Relaxed structures: La2InSi2

In La2InSi2, every In atom was replaced by Al or Cd. Each began in the structure of La2InSi2, and the atoms and the lattice relaxed within its symmetry.

La2InSi2 (Immm), relaxed in PBEsol (our DFT code):
{"group": "Immm", "cell": {"a": 4.359, "b": 6.017, "c": 9.245}, "sites": [["In", "2b", 0, 0.5, 0.5], ["La", "4i", 0, 0, 0.2884], ["Si", "4g", 0, 0.3036, 0]]}

La2InSi2 (Immm), relaxed in vdW-DF-cx (VASP):
{"group": "Immm", "cell": {"a": 4.385, "b": 6.053, "c": 9.232}, "sites": [["In", "2b", 0, 0.5, 0.5], ["La", "4i", 0, 0, 0.288], ["Si", "4g", 0, 0.3041, 0]]}

La2InSi2 (Immm), relaxed in r2SCAN+rVV10 (our DFT code):
{"group": "Immm", "cell": {"a": 4.415, "b": 6.077, "c": 9.329}, "sites": [["In", "2b", 0, 0.5, 0.5], ["La", "4i", 0, 0, 0.2883], ["Si", "4g", 0, 0.3058, 0]]}

La2AlSi2 (Immm), relaxed in vdW-DF-cx (VASP):
{"group": "Immm", "cell": {"a": 4.214, "b": 5.764, "c": 9.442}, "sites": [["Al", "2b", 0, 0.5, 0.5], ["La", "4i", 0, 0, 0.2898], ["Si", "4g", 0, 0.2895, 0]]}

La2AlSi2 (Immm), relaxed in r2SCAN+rVV10 (our DFT code):
{"group": "Immm", "cell": {"a": 4.241, "b": 5.782, "c": 9.526}, "sites": [["Al", "2b", 0, 0.5, 0.5], ["La", "4i", 0, 0, 0.2902], ["Si", "4g", 0, 0.2904, 0]]}

La2CdSi2 (Immm), relaxed in PBEsol (our DFT code):
{"group": "Immm", "cell": {"a": 4.331, "b": 5.927, "c": 9.289}, "sites": [["Cd", "2b", 0, 0.5, 0.5], ["La", "4i", 0, 0, 0.2919], ["Si", "4g", 0, 0.2988, 0]]}

La2CdSi2 (Immm), relaxed in vdW-DF-cx (VASP):
{"group": "Immm", "cell": {"a": 4.359, "b": 5.973, "c": 9.265}, "sites": [["Cd", "2b", 0, 0.5, 0.5], ["La", "4i", 0, 0, 0.2912], ["Si", "4g", 0, 0.3, 0]]}

La2CdSi2 (Immm), relaxed in r2SCAN+rVV10 (our DFT code):
{"group": "Immm", "cell": {"a": 4.396, "b": 6.014, "c": 9.354}, "sites": [["Cd", "2b", 0, 0.5, 0.5], ["La", "4i", 0, 0, 0.292], ["Si", "4g", 0, 0.3021, 0]]}

La2AlSi2 (Immm), held on the lattice of La2InSi2, relaxed in r2SCAN (our DFT code):
{"group": "Immm", "cell": {"a": 4.437, "b": 6.11, "c": 9.35}, "sites": [["Al", "2b", 0, 0.5, 0.5], ["La", "4i", 0, 0, 0.2883], ["Si", "4g", 0, 0.2968, 0]]}

La2AlSi2 (Immm), held on the lattice of La2InSi2, relaxed in PBEsol (our DFT code):
{"group": "Immm", "cell": {"a": 4.359, "b": 6.017, "c": 9.245}, "sites": [["Al", "2b", 0, 0.5, 0.5], ["La", "4i", 0, 0, 0.289], ["Si", "4g", 0, 0.2935, 0]]}

La2AlSi2 (Immm), held on the lattice of La2InSi2, relaxed in vdW-DF-cx (VASP):
{"group": "Immm", "cell": {"a": 4.385, "b": 6.053, "c": 9.233}, "sites": [["Al", "2b", 0, 0.5, 0.5], ["La", "4i", 0, 0, 0.2888], ["Si", "4g", 0, 0.2936, 0]]}

La2AlSi2 (Immm), held on the lattice of La2InSi2, relaxed in r2SCAN+rVV10 (our DFT code):
{"group": "Immm", "cell": {"a": 4.415, "b": 6.078, "c": 9.329}, "sites": [["Al", "2b", 0, 0.5, 0.5], ["La", "4i", 0, 0, 0.2886], ["Si", "4g", 0, 0.2956, 0]]}
